Monoclinic Sn2GeSe4 from first principles

Sn2GeSe4 was built from Sn2GeTe4 (C2/m) by replacing Te by Se.

We optimised the atoms and lattice with plane-wave PBEsol, keeping the symmetry. For comparison we relaxed it with the hybrid HSE06, the hybrid HISS+SOC and the machine-learned potential PET-OMAD-S.

Computing times, on virtual CPUs of a shared AMD EPYC server
Method | k-points | One run
PBEsol | 9×6×9 | 89 s on 1 CPU
r2SCAN | 9×6×9 | 76 s on 1 CPU
HSE06 | 7×5×7 | 67 s on 8 CPUs
HISS+SOC | 7×5×7 | 4 min on 16 CPUs
PET-OMAD-S | n/a | 1 s on 1 CPU
One run is the wall time to compute the 7-atom cell from scratch, at fixed geometry with those k-points, plus any analysis of its bands, orbitals and charges, which differs between methods.

HSE06 tends to make a metal's bands too wide and its moments too large, so a GGA is often nearer to measurement. HISS+SOC tends to make a metal's bands too wide and its moments too large, so a GGA is often nearer to measurement. HISS is a doubly range-separated hybrid on PBE, with exact exchange only at middle range. The density of states is a broadened average over interpolated bands, and can be 20% or more from the value at the Fermi level itself.

Monoclinic, C2/m (No. 12), with a = 14.862 Å, b = 3.893 Å, c = 6.858 Å, β = 116.7°
Ge 2a (0, 0, 0)
Sn 4i (0.2633, 0, 0.276)
Se 4i (0.1180, 0, 0.441), 4i (0.3778, 0, 0.031)

Property | PBEsol | HSE06 | HISS+SOC | PET-OMAD-S
Formation energy (eV/atom) | −0.316 | −0.260 | n/a | −0.320
Volume per atom (Å³) | 25.33 | 25.92 | 25.60 | 25.19
Bulk modulus (GPa) | 47 | n/a | n/a | 44
Density of states within 0.4 eV of E_F (states/eV per atom) | 0.35 | 0.31 | 0.29 | n/a
Shear modulus (GPa) | 16 | n/a | n/a | 20
Debye temperature from elasticity (K) | 189 | n/a | n/a | 208

It has no band gap in PBEsol, and the states at the Fermi level are mainly Se p and Sn s. It has none in HSE06 or HISS+SOC either.

At 0 K, PBEsol finds no imaginary vibration at the zone centre.